Crystal record: Sc2CrNi9 (P4/mmm)

Sc2CrNi9 was derived from Sc2CrPt9 (P4/mmm) by replacing Pt by Ni.

VASP relaxed the cell in r2SCAN, with PBE PAW potentials (Sc_sv, Cr, Ni), a 450 eV cutoff, Gaussian smearing of 0.1 eV. That geometry also served for AM05+SOC (VASP). A copy was also relaxed with PBEsol (VASP) and the machine-learned potential PET-OMat-S.

Computing times, on virtual CPUs of a shared Intel Xeon server
Method | k-points | One run
r2SCAN (VASP) | 8×8×3 | not given
PBEsol (VASP) | 8×8×3 | not given
AM05+SOC (VASP) | 8×8×3 | not given
PET-OMat-S | n/a | under 1 s on 1 CPU
PBEsol+DMFT (w2dynamics) | 10×10×4 | 11 min on 16 CPUs
One run is the wall time to compute the 12-atom cell from scratch, at fixed geometry with those k-points, plus any analysis of its bands, orbitals and charges, which differs between methods. DMFT's k-points and times are for primitive cells, which can have fewer atoms, and one run covers its bands and all the iterations of its loop.

r2SCAN tends to overstate a metal's moments. The density of states is a broadened average over interpolated bands, and can be 20% or more from the value at the Fermi level itself. The spins were started parallel, and another order may lie lower.

Formation energy (eV/atom): r2SCAN gives −0.229, PBEsol gives −0.283, PET-OMat-S gives −0.268
Spin moment per atom (μB): r2SCAN gives 0.08, PBEsol gives 0.06, AM05+SOC gives 0.07
Volume per atom (Å³): r2SCAN gives 11.91, PBEsol gives 11.62, PET-OMat-S gives 12.09
Bulk modulus (GPa): PET-OMat-S gives 157
Density of states within 0.4 eV of E_F (states/eV per atom): r2SCAN gives 0.87, PBEsol gives 0.87, AM05+SOC gives 0.97

It has no band gap in r2SCAN, and the states at the Fermi level are mainly Ni d. Dynamical mean-field theory (PBEsol+DMFT in w2dynamics; U = 4.5 eV and J = 0.7 eV on Cr d; U = 8.5 eV and J = 0.93 eV on Ni d) describes the paramagnet at 600 K. Such results depend on U and J. The paramagnet is a metal whose carriers scatter strongly off the large moments of Cr, so no mass enhancement is given. It has unscreened d moments of up to 2.2 μB.

At 0 K, PET-OMat-S finds no imaginary vibration in a supercell of 48 atoms.

The crystal is tetragonal (P4/mmm). Its primitive cell in POSCAR format:
Sc2CrNi9
1.0
3.6202 0 0
0 3.6202 0
0 0 10.9093
Sc Cr Ni
2 1 9
Direct
0 0 0.3305
0 0 0.6695
0 0 0
0.5 0.5 0
0 0.5 0.5
0.5 0 0.5
0.5 0.5 0.3268
0.5 0.5 0.6732
0 0.5 0.1543
0 0.5 0.8457
0.5 0 0.1543
0.5 0 0.8457